Orthorhombic La4PSe3 from first principles

The starting structure is a calculated one from the Open Quantum Materials Database.

How was it computed?
PBEsol: plane-wave DFT (VASP), gave the structure
PET-OMAD-S: machine-learned potential, relaxed for itself

Computing times, on virtual CPUs of a shared Intel Xeon server
Method | k-points | One run
PBEsol (VASP) | 5×5×9 | 4 min on 2 CPUs
r2SCAN (VASP) | 5×5×9 | 12 min on 8 CPUs
v2-sregTM (VASP) | 5×5×9 | 4.5 min on 2 CPUs
HSE06 (VASP) | 4×4×8 | 11 min on 16 CPUs
PET-OMAD-S | n/a | under 1 s on 1 CPU
One run is the wall time to compute the 8-atom cell from scratch, at fixed geometry with those k-points, plus any analysis of its bands, orbitals and charges, which differs between methods. HSE06 (VASP) takes its exact exchange from every second k-point along each axis.

The formation energy's elemental references include orthorhombic P. The thermal expansion is from quasi-harmonic theory to first order, for the perfect crystal. Against 85 measured crystals, PBEsol's mean coefficient was typically 8% off in insulators and 12% in metals, mostly too low, and one time in ten a quarter off or more. The phonons were computed in supercells, with k-meshes of their own and a smearing of 0.3 eV. The learned potential's expansion is only a rough guide: typically 10% off PBEsol's, and at times a third or more. A metal's electrons add a small part, which the learned potential leaves out. The heat capacity is that of harmonic phonons and any free electrons at the static lattice, with the work of expansion. Against 97 measured crystals, PBEsol's heat capacity was typically 1.5% off, and one time in ten 5% or more.

Where are the atoms?
The crystal is orthorhombic (Cmmm). Its primitive cell in extended XYZ format, in Å:
8
Lattice="4.2595 -6.0074 0 4.2595 6.0074 0 0 0 4.24" pbc="T T T"
P 4.26 0 2.12
Se 0 0 2.12
Se 2.13 3.004 0
Se 2.13 -3.004 0
La 2.231 0 0
La 6.288 0 0
La 4.26 -2.925 2.12
La 4.26 2.925 2.12

What does the calculation predict?
Method | Formation energy (eV/atom) | Volume per atom (Å³) | Mean linear thermal expansion coefficient at 300 K (10⁻⁶/K) | Heat capacity at constant pressure at 300 K (J/(K·mol of atoms))
PBEsol | −1.959 | 27.12 | 10.1 | 24.6
PET-OMAD-S | −1.819 | 27.20 | 17.3 | 24.9

It has no band gap in PBEsol, and the states at the Fermi level are mainly La d and La f. It has none in HSE06 either.

What is known of its stability?
At 0 K, PBEsol finds no imaginary vibration at the zone centre.